Relaxed structures from a DFT study of Zn on Ge's site in GeO2 (P42/mnm)

They can include metastable forms and reference structures, such as a clean host or a free molecule. Learned potentials proposed many of the starting structures, and made any amorphous part.

A periodic cell (Ge31O64Zn, charge -1, net moment 1 μB), relaxed in HSE06:
96
Lattice="0 8.8233 -5.7402 8.8233 0 -5.7402 -8.8233 0 -5.7402" pbc="T T T"
O 0.876 7.948 -15.712
O -1.364 7.462 -14.35
O 0.855 3.575 -12.922
O -0.86 5.266 -12.916
Ge -2.206 6.62 -12.919
Ge 2.206 6.618 -12.914
O -3.56 7.966 -12.916
O 0.853 7.971 -12.91
O 5.249 7.968 -12.922
O -1.352 3.058 -11.482
Ge -0.003 4.409 -11.482
O -3.062 5.764 -11.482
O 1.349 5.764 -11.482
O -5.768 7.474 -11.482
O -1.353 7.473 -11.482
O 3.06 7.475 -11.483
Ge 2.215 2.218 -10.061
Ge 2.206 6.617 -10.05
Ge 6.606 6.609 -10.063
O 0.854 7.969 -10.055
O -0.879 0.88 -9.97
Ge -2.196 2.196 -10.043
O -3.557 3.557 -10.049
O 0.854 3.574 -10.043
O 5.269 3.554 -10.035
O -5.268 5.269 -10.05
O -0.86 5.266 -10.049
O 3.553 5.271 -10.036
Ge -6.629 6.629 -10.045
Ge -2.206 6.62 -10.045
O -3.56 7.966 -10.048
O 5.249 7.969 -10.042
Ge -0.003 0.003 -8.614
O -3.071 1.359 -8.605
O 1.361 1.363 -8.609
O 5.754 1.358 -8.617
O -5.76 3.066 -8.612
O -1.359 3.072 -8.605
O 3.063 3.066 -8.611
O 7.466 3.07 -8.617
Ge -4.413 4.413 -8.613
Ge -0.001 4.413 -8.612
Ge 4.411 4.413 -8.611
O -7.468 5.756 -8.606
O -3.064 5.761 -8.612
O 1.357 5.754 -8.619
O 5.759 5.761 -8.612
O -5.756 7.468 -8.606
O -1.364 7.462 -8.614
O 3.069 7.467 -8.619
O 0.877 7.946 -7.254
O -5.251 0.857 -7.181
O -0.856 0.856 -7.169
O 3.558 0.86 -7.175
Ge -6.608 2.217 -7.163
Ge -2.209 2.209 -7.173
Ge 2.204 2.206 -7.18
Ge 6.626 2.197 -7.179
O -3.555 3.555 -7.188
O 0.857 3.56 -7.175
O 5.266 3.557 -7.174
O -5.271 5.272 -7.188
O -0.857 5.252 -7.182
O 3.555 5.269 -7.174
Ge -2.217 6.608 -7.161
Ge 2.193 6.63 -7.181
Ge -4.417 -0.001 -5.741
Ge -0.001 0.002 -5.741
Ge 4.415 0.003 -5.742
O -7.394 1.432 -5.742
O -3.062 1.351 -5.741
O 1.352 1.354 -5.742
O 5.766 1.351 -5.742
O -5.721 3.105 -5.742
O -1.351 3.062 -5.741
O 3.059 3.062 -5.742
Ge -4.413 4.413 -5.742
Ge 0 4.418 -5.742
Ge 4.41 4.413 -5.742
O -3.106 5.72 -5.742
O 1.349 5.768 -5.742
O -1.43 7.396 -5.742
O -5.251 0.858 -4.302
O -0.855 0.856 -4.314
O 3.558 0.86 -4.309
Ge -2.208 2.208 -4.309
Ge 2.204 2.206 -4.303
O 0.858 3.56 -4.309
O -0.857 5.252 -4.301
Ge -4.413 0.002 -2.872
Ge 0 -0.001 -2.87
Ge 4.41 0.002 -2.872
O 1.361 1.363 -2.874
Ge -0.001 4.413 -2.872
O -0.877 0.878 -1.512
Zn -0.001 0.002 -0.002

A periodic cell (Ge31O64Zn, net moment 2 μB), relaxed in HSE06:
96
Lattice="0 8.8233 -5.7402 8.8233 0 -5.7402 -8.8233 0 -5.7402" pbc="T T T"
O 0.875 7.948 -15.714
O -1.361 7.464 -14.353
O 0.858 3.571 -12.919
O -0.858 5.266 -12.917
Ge -2.206 6.619 -12.917
Ge 2.205 6.619 -12.917
O -3.559 7.967 -12.916
O 0.854 7.969 -12.91
O 5.252 7.965 -12.919
O -1.35 3.057 -11.482
Ge -0.003 4.413 -11.481
O -3.061 5.763 -11.482
O 1.351 5.765 -11.482
O -5.768 7.475 -11.482
O -1.353 7.472 -11.482
O 3.058 7.473 -11.482
Ge -4.412 8.822 -11.482
Ge 2.22 2.223 -10.056
Ge 6.601 6.604 -10.056
O 0.855 7.968 -10.056
O -0.878 0.879 -9.972
Ge -2.201 2.202 -10.042
O -3.557 3.557 -10.05
O 0.857 3.571 -10.045
O 5.269 3.555 -10.038
O -5.268 5.268 -10.05
O -0.858 5.267 -10.047
O 3.554 5.27 -10.039
Ge -6.622 6.622 -10.044
Ge -2.206 6.619 -10.046
Ge 2.206 6.618 -10.046
O -3.56 7.966 -10.047
O 5.253 7.967 -10.045
Ge -0.003 0.003 -8.607
O -3.071 1.357 -8.606
O 1.361 1.361 -8.613
O 5.754 1.355 -8.615
O -5.76 3.065 -8.614
O -1.357 3.072 -8.606
O 3.063 3.065 -8.609
O 7.469 3.07 -8.615
Ge -4.412 4.412 -8.613
Ge -0.001 4.412 -8.612
Ge 4.411 4.413 -8.61
O -7.47 5.755 -8.608
O -3.064 5.76 -8.614
O 1.356 5.752 -8.617
O 5.759 5.761 -8.609
O -5.756 7.47 -8.608
O -1.362 7.464 -8.61
O 3.071 7.469 -8.617
Ge 0.002 8.822 -8.616
O 0.877 7.946 -7.252
O -5.254 0.859 -7.179
O -0.856 0.857 -7.168
O 3.558 0.859 -7.177
Ge -6.602 2.222 -7.167
Ge -2.207 2.208 -7.176
Ge 2.205 2.207 -7.177
Ge 6.621 2.203 -7.18
O -3.556 3.555 -7.184
O 0.856 3.559 -7.176
O 5.266 3.557 -7.174
O -5.27 5.271 -7.186
O -0.858 5.255 -7.179
O 3.556 5.269 -7.174
Ge -2.221 6.602 -7.168
Ge 2.2 6.623 -7.183
Ge -0.001 0.001 -5.742
Ge 4.411 0.003 -5.742
O -7.399 1.425 -5.742
O -3.059 1.352 -5.74
O 1.352 1.353 -5.742
O 5.767 1.35 -5.742
O -5.726 3.1 -5.742
O -1.352 3.06 -5.74
O 3.06 3.062 -5.742
Ge -4.412 4.413 -5.741
Ge 0.002 4.413 -5.742
Ge 4.411 4.413 -5.742
O -3.099 5.726 -5.742
O 1.349 5.768 -5.742
O -1.426 7.4 -5.742
O -5.253 0.86 -4.304
O -0.855 0.856 -4.314
O 3.558 0.859 -4.307
Ge -2.206 2.207 -4.306
Ge 2.205 2.206 -4.307
O 0.857 3.559 -4.307
O -0.859 5.254 -4.304
Ge -4.412 0.001 -2.872
Ge 4.411 0.001 -2.872
O 1.36 1.362 -2.87
Ge 0 4.413 -2.872
O -0.877 0.877 -1.51
Zn 0 0.001 -0.002

A periodic cell (Ge31O64Zn, charge -2), relaxed in DD-RSH-CAM:
96
Lattice="0 8.8233 -5.7402 8.8233 0 -5.7402 -8.8233 0 -5.7402" pbc="T T T"
O 0.895 7.928 -15.652
O -1.373 7.452 -14.343
O 0.845 3.569 -12.921
O -0.856 5.261 -12.912
Ge -2.208 6.617 -12.923
Ge 2.206 6.618 -12.914
O -3.564 7.968 -12.912
O 0.85 7.973 -12.898
O 5.255 7.979 -12.921
O -1.351 3.051 -11.482
Ge -0.008 4.398 -11.481
O -3.057 5.768 -11.482
O 1.356 5.761 -11.482
O -5.774 7.474 -11.482
O -1.363 7.462 -11.482
O 3.063 7.468 -11.482
Ge -4.427 8.817 -11.482
Ge 2.213 2.215 -10.058
O -0.857 5.262 -10.051
Ge 2.206 6.618 -10.05
Ge 6.609 6.611 -10.059
O -3.564 7.968 -10.051
O 0.85 7.973 -10.065
Ge -2.171 2.172 -10.029
O -3.558 3.558 -10.05
O 0.845 3.569 -10.043
O 5.263 3.56 -10.04
O -5.267 5.268 -10.05
O 3.559 5.265 -10.04
Ge -2.208 6.617 -10.041
Ge -6.653 6.654 -10.029
O 5.254 7.979 -10.043
O -0.896 0.897 -9.912
Ge -0.001 0.001 -8.629
O -3.092 1.373 -8.59
O 1.372 1.373 -8.603
O 5.732 1.374 -8.634
O -5.76 3.065 -8.61
O -1.373 3.092 -8.59
O 3.063 3.065 -8.613
O 7.45 3.092 -8.634
Ge -4.412 4.412 -8.617
Ge 0 4.413 -8.612
Ge 4.411 4.413 -8.607
O -7.451 5.733 -8.59
O 1.373 5.733 -8.634
O -3.065 5.76 -8.61
O 5.759 5.76 -8.613
O -5.733 7.452 -8.59
O -1.373 7.452 -8.62
O 3.09 7.452 -8.634
O 0.895 7.928 -7.312
O -5.256 0.847 -7.181
O -0.852 0.852 -7.158
O 3.562 0.858 -7.172
Ge -6.61 2.215 -7.165
Ge -2.207 2.208 -7.174
Ge 2.207 2.208 -7.183
Ge 6.652 2.172 -7.193
O -3.56 3.56 -7.183
O 0.856 3.564 -7.172
O 5.266 3.558 -7.174
O -5.264 5.265 -7.183
O -0.846 5.257 -7.181
O 3.557 5.268 -7.174
Ge -2.214 6.61 -7.165
Ge 2.17 6.654 -7.194
Ge -0.001 0.001 -5.742
Ge 4.426 0.009 -5.742
O -7.384 1.441 -5.742
O -3.064 1.357 -5.742
O 1.361 1.363 -5.742
O 5.773 1.351 -5.741
O -5.724 3.102 -5.741
O -1.357 3.065 -5.742
O 3.056 3.058 -5.742
Ge -4.412 4.413 -5.742
Ge 0.007 4.427 -5.742
Ge 4.411 4.413 -5.741
O -3.101 5.724 -5.742
O 1.35 5.774 -5.741
O -1.441 7.385 -5.742
O -5.255 0.847 -4.303
O -0.852 0.852 -4.325
O 3.562 0.857 -4.311
Ge -2.207 2.208 -4.31
Ge 2.207 2.208 -4.301
O 0.855 3.563 -4.311
O -0.846 5.256 -4.303
Ge -4.412 0.001 -2.871
Ge 0 0.001 -2.854
Ge 4.411 0.001 -2.871
O 1.372 1.373 -2.88
Ge -0.001 4.413 -2.872
O -0.896 0.897 -1.572
Zn 0 0.001 -0.001

A periodic cell (Ge31O64Zn, charge -1, net moment 1 μB), relaxed in DD-RSH-CAM:
96
Lattice="0 8.8233 -5.7402 8.8233 0 -5.7402 -8.8233 0 -5.7402" pbc="T T T"
O 0.875 7.948 -15.699
O -1.369 7.457 -14.35
O 0.851 3.578 -12.922
O -0.858 5.262 -12.916
Ge -2.206 6.62 -12.918
Ge 2.206 6.617 -12.913
O -3.564 7.968 -12.916
O 0.849 7.974 -12.908
O 5.245 7.972 -12.923
O -1.354 3.053 -11.482
Ge -0.003 4.409 -11.482
O -3.059 5.766 -11.482
O 1.352 5.766 -11.482
O -5.774 7.472 -11.482
O -1.357 7.47 -11.482
O 3.058 7.472 -11.483
Ge 2.218 2.221 -10.061
Ge 2.207 6.616 -10.052
Ge 6.602 6.605 -10.065
O 0.851 7.972 -10.057
O -0.878 0.879 -9.958
Ge -2.197 2.197 -10.042
O -3.561 3.561 -10.049
O 0.851 3.578 -10.043
O 5.266 3.558 -10.034
O -5.264 5.265 -10.05
O -0.858 5.262 -10.049
O 3.556 5.268 -10.035
Ge -6.627 6.627 -10.043
Ge -2.206 6.62 -10.046
O -3.564 7.968 -10.048
O 5.246 7.973 -10.041
Ge -0.004 0.003 -8.609
O -3.067 1.363 -8.603
O 1.365 1.368 -8.609
O 5.757 1.362 -8.619
O -5.763 3.063 -8.613
O -1.363 3.068 -8.604
O 3.06 3.064 -8.611
O 7.462 3.067 -8.619
Ge -4.412 4.413 -8.613
Ge -0.001 4.413 -8.612
Ge 4.411 4.414 -8.611
O -7.464 5.76 -8.605
O -3.062 5.764 -8.613
O 1.36 5.758 -8.62
O 5.762 5.764 -8.611
O -5.76 7.465 -8.605
O -1.369 7.457 -8.614
O 3.066 7.464 -8.62
Ge 0.001 8.822 -8.616
O 0.876 7.947 -7.266
O -5.247 0.853 -7.181
O -0.853 0.853 -7.167
O 3.562 0.858 -7.175
Ge -6.604 2.221 -7.163
Ge -2.209 2.21 -7.171
Ge 2.204 2.206 -7.18
Ge 6.625 2.199 -7.181
O -3.558 3.558 -7.189
O 0.855 3.564 -7.174
O 5.262 3.561 -7.174
O -0.853 5.248 -7.182
O -5.269 5.269 -7.19
O 3.559 5.265 -7.174
Ge -2.221 6.605 -7.16
Ge 2.195 6.629 -7.183
Ge -4.417 -0.001 -5.741
Ge -0.001 0.002 -5.741
Ge 4.416 0.003 -5.742
O -7.382 1.444 -5.742
O -3.06 1.354 -5.741
O 1.355 1.358 -5.742
O 5.771 1.354 -5.742
O -5.719 3.107 -5.742
O -1.354 3.061 -5.741
O 3.056 3.059 -5.742
Ge -4.413 4.412 -5.742
Ge 0 4.418 -5.741
Ge 4.41 4.413 -5.742
O -3.108 5.717 -5.742
O 1.352 5.774 -5.742
O -1.442 7.384 -5.742
O -5.248 0.854 -4.302
O -0.852 0.853 -4.315
O 3.562 0.858 -4.309
Ge -2.209 2.209 -4.311
Ge 2.204 2.206 -4.304
O 0.856 3.564 -4.309
O -0.853 5.248 -4.301
Ge -4.413 0.002 -2.872
Ge 4.41 0.002 -2.872
O 1.365 1.367 -2.874
Ge -0.001 4.413 -2.872
O -0.877 0.878 -1.525
Zn -0.001 0.002 -0.002

A periodic cell (Ge31O64Zn, net moment 2 μB), relaxed in DD-RSH-CAM:
96
Lattice="0 8.8233 -5.7402 8.8233 0 -5.7402 -8.8233 0 -5.7402" pbc="T T T"
O 0.861 7.941 -15.707
Ge -0.001 4.421 -14.344
O -1.383 7.443 -14.344
O 0.858 3.58 -12.922
O -0.857 5.265 -12.91
Ge -2.206 6.619 -12.903
Ge 2.209 6.619 -12.917
O -3.56 7.968 -12.909
O 0.848 7.971 -12.909
O 5.284 7.959 -12.906
O -1.349 3.049 -11.482
Ge 0.004 4.409 -11.482
O -3.06 5.764 -11.482
O 1.361 5.77 -11.482
O -5.776 7.476 -11.482
O -1.358 7.467 -11.482
O 3.064 7.471 -11.482
Ge 2.231 2.233 -10.057
O -3.57 3.548 -10.054
O -5.276 5.255 -10.055
O -0.857 5.265 -10.054
Ge -2.206 6.619 -10.06
O -3.56 7.968 -10.054
O 0.849 7.971 -10.055
O 5.284 7.96 -10.057
O -0.884 0.864 -9.967
Ge -2.199 2.203 -10.043
O 0.858 3.58 -10.042
O 5.271 3.57 -10.035
O 3.569 5.272 -10.036
Ge 6.547 6.549 -9.98
Ge -6.62 6.624 -10.044
Ge 2.209 6.618 -10.047
Ge -4.404 0.001 -8.603
Ge -0.003 0.002 -8.608
O -3.065 1.361 -8.606
O 1.367 1.368 -8.613
O 5.759 1.361 -8.616
O -5.767 3.058 -8.619
O -1.362 3.079 -8.603
O 3.057 3.058 -8.605
O 7.462 3.078 -8.619
Ge -4.432 4.392 -8.621
Ge -0.001 4.421 -8.62
Ge 4.391 4.393 -8.602
O -3.087 5.738 -8.648
O 5.736 5.738 -8.576
O -7.465 5.761 -8.607
O 1.36 5.759 -8.618
O -1.383 7.442 -8.62
O -5.747 7.463 -8.604
O 3.077 7.463 -8.62
Ge 0 8.822 -8.615
O 0.862 7.94 -7.256
O 3.572 0.844 -7.179
O -5.245 0.86 -7.182
O -0.854 0.851 -7.168
Ge -6.592 2.232 -7.166
Ge -2.207 2.211 -7.176
Ge 2.196 2.198 -7.176
Ge 6.623 2.204 -7.18
O 5.254 3.548 -7.169
O -3.553 3.57 -7.188
O 0.842 3.573 -7.179
O -5.255 5.272 -7.189
O -0.865 5.286 -7.166
O 3.547 5.255 -7.169
Ge -2.276 6.548 -7.243
Ge 2.201 6.626 -7.181
Ge -4.416 0.006 -5.742
Ge -0.002 0 -5.741
Ge 4.409 0.004 -5.742
Zn -8.732 0.093 -5.742
O 5.775 1.344 -5.742
O -3.055 1.363 -5.741
O 1.352 1.353 -5.742
O -7.364 1.46 -5.741
O 3.047 3.049 -5.742
O -5.71 3.115 -5.742
O -1.354 3.066 -5.741
Ge -4.413 4.412 -5.742
Ge 0.002 4.411 -5.742
Ge 4.404 4.405 -5.742
O -3.076 5.749 -5.742
O 1.342 5.777 -5.742
O -1.403 7.422 -5.742
O 3.572 0.844 -4.304
O -5.244 0.86 -4.302
O -0.854 0.85 -4.314
Ge -2.206 2.21 -4.306
Ge 2.196 2.198 -4.307
O 0.842 3.574 -4.304
O -0.866 5.286 -4.317
Ge -4.403 0.001 -2.88
O 1.367 1.368 -2.87
O -0.884 0.863 -1.516
